Relaxed structures: Sc3CuPt

In Sc3CuPt, every Pt atom was replaced by Pd or Au. Each began in the structure of Sc3CuPt, and the atoms and the lattice relaxed within its symmetry.

Sc3CuPt (P2/m), relaxed in r2SCAN (our DFT code):
{"group": "P2/m", "cell": {"a": 5.602, "b": 4.529, "c": 7.896, "beta": 90.03}, "sites": [["Cu", "2m", 0.15, 0, 0.3342], ["Pt", "2n", 0.164, 0.5, 0.8304], ["Sc", "1a", 0, 0, 0], ["Sc", "1f", 0, 0.5, 0.5], ["Sc", "2m", 0.3405, 0, 0.6693], ["Sc", "2n", 0.3407, 0.5, 0.1636]]}

Sc3CuPt (P2/m), relaxed in PBEsol (our DFT code):
{"group": "P2/m", "cell": {"a": 5.553, "b": 4.49, "c": 7.837, "beta": 90.08}, "sites": [["Cu", "2m", 0.1485, 0, 0.3339], ["Pt", "2n", 0.1618, 0.5, 0.8306], ["Sc", "1a", 0, 0, 0], ["Sc", "1f", 0, 0.5, 0.5], ["Sc", "2m", 0.342, 0, 0.6687], ["Sc", "2n", 0.342, 0.5, 0.1641]]}

Sc3CuPt (P2/m), relaxed in vdW-DF3-opt2 (Quantum ESPRESSO):
{"group": "P2/m", "cell": {"a": 5.569, "b": 4.501, "c": 7.86, "beta": 90.1}, "sites": [["Cu", "2m", 0.1569, 0, 0.3336], ["Pt", "2n", 0.1658, 0.5, 0.8306], ["Sc", "1a", 0, 0, 0], ["Sc", "1f", 0, 0.5, 0.5], ["Sc", "2m", 0.3421, 0, 0.6676], ["Sc", "2n", 0.3413, 0.5, 0.1651]]}

Sc3CuPt (P2/m), relaxed in HSE06 (our DFT code):
{"group": "P2/m", "cell": {"a": 5.639, "b": 4.55, "c": 7.921, "beta": 90.08}, "sites": [["Cu", "2m", 0.1432, 0, 0.3352], ["Pt", "2n", 0.1602, 0.5, 0.8306], ["Sc", "1a", 0, 0, 0], ["Sc", "1f", 0, 0.5, 0.5], ["Sc", "2m", 0.337, 0, 0.6729], ["Sc", "2n", 0.3402, 0.5, 0.1603]]}

Sc3CuPd (P2/m), unstable to distortion according to a learned potential, relaxed in PBEsol (our DFT code):
{"group": "P2/m", "cell": {"a": 5.555, "b": 4.502, "c": 7.841, "beta": 90.07}, "sites": [["Cu", "2m", 0.1504, 0, 0.3334], ["Pd", "2n", 0.1546, 0.5, 0.8318], ["Sc", "1a", 0, 0, 0], ["Sc", "1f", 0, 0.5, 0.5], ["Sc", "2m", 0.3415, 0, 0.6653], ["Sc", "2n", 0.3427, 0.5, 0.1675]]}

Sc3CuPd (P2/m), unstable to distortion according to a learned potential, relaxed in vdW-DF3-opt2 (Quantum ESPRESSO):
{"group": "P2/m", "cell": {"a": 5.57, "b": 4.515, "c": 7.865, "beta": 90.14}, "sites": [["Cu", "2m", 0.1586, 0, 0.3328], ["Pd", "2n", 0.1597, 0.5, 0.8321], ["Sc", "1a", 0, 0, 0], ["Sc", "1f", 0, 0.5, 0.5], ["Sc", "2m", 0.3416, 0, 0.6645], ["Sc", "2n", 0.3422, 0.5, 0.1684]]}

Sc3CuPd (P2/m), unstable to distortion according to a learned potential, relaxed in HSE06 (our DFT code):
{"group": "P2/m", "cell": {"a": 5.644, "b": 4.563, "c": 7.939, "beta": 90.05}, "sites": [["Cu", "2m", 0.1458, 0, 0.6657], ["Pd", "2n", 0.1532, 0.5, 0.1688], ["Sc", "1a", 0, 0, 0], ["Sc", "1f", 0, 0.5, 0.5], ["Sc", "2m", 0.3377, 0, 0.3316], ["Sc", "2n", 0.3403, 0.5, 0.8356]]}

Sc3CuAu (P2/m), relaxed in PBEsol (our DFT code):
{"group": "P2/m", "cell": {"a": 5.623, "b": 4.555, "c": 7.92, "beta": 90.35}, "sites": [["Au", "2n", 0.1593, 0.5, 0.8335], ["Cu", "2m", 0.1476, 0, 0.3329], ["Sc", "1a", 0, 0, 0], ["Sc", "1f", 0, 0.5, 0.5], ["Sc", "2m", 0.3432, 0, 0.6581], ["Sc", "2n", 0.3452, 0.5, 0.1753]]}

Sc3CuAu (P2/m), relaxed in vdW-DF3-opt2 (Quantum ESPRESSO):
{"group": "P2/m", "cell": {"a": 5.643, "b": 4.571, "c": 7.949, "beta": 90.44}, "sites": [["Au", "2n", 0.1656, 0.5, 0.834], ["Cu", "2m", 0.1563, 0, 0.3326], ["Sc", "1a", 0, 0, 0], ["Sc", "1f", 0, 0.5, 0.5], ["Sc", "2m", 0.3434, 0, 0.6576], ["Sc", "2n", 0.343, 0.5, 0.176]]}

Sc3CuAu (P2/m), relaxed in HSE06 (our DFT code):
{"group": "P2/m", "cell": {"a": 5.703, "b": 4.609, "c": 8.018, "beta": 90.58}, "sites": [["Au", "2n", 0.1542, 0.5, 0.834], ["Cu", "2m", 0.143, 0, 0.3311], ["Sc", "1a", 0, 0, 0], ["Sc", "1f", 0, 0.5, 0.5], ["Sc", "2m", 0.3391, 0, 0.6613], ["Sc", "2n", 0.3451, 0.5, 0.1725]]}
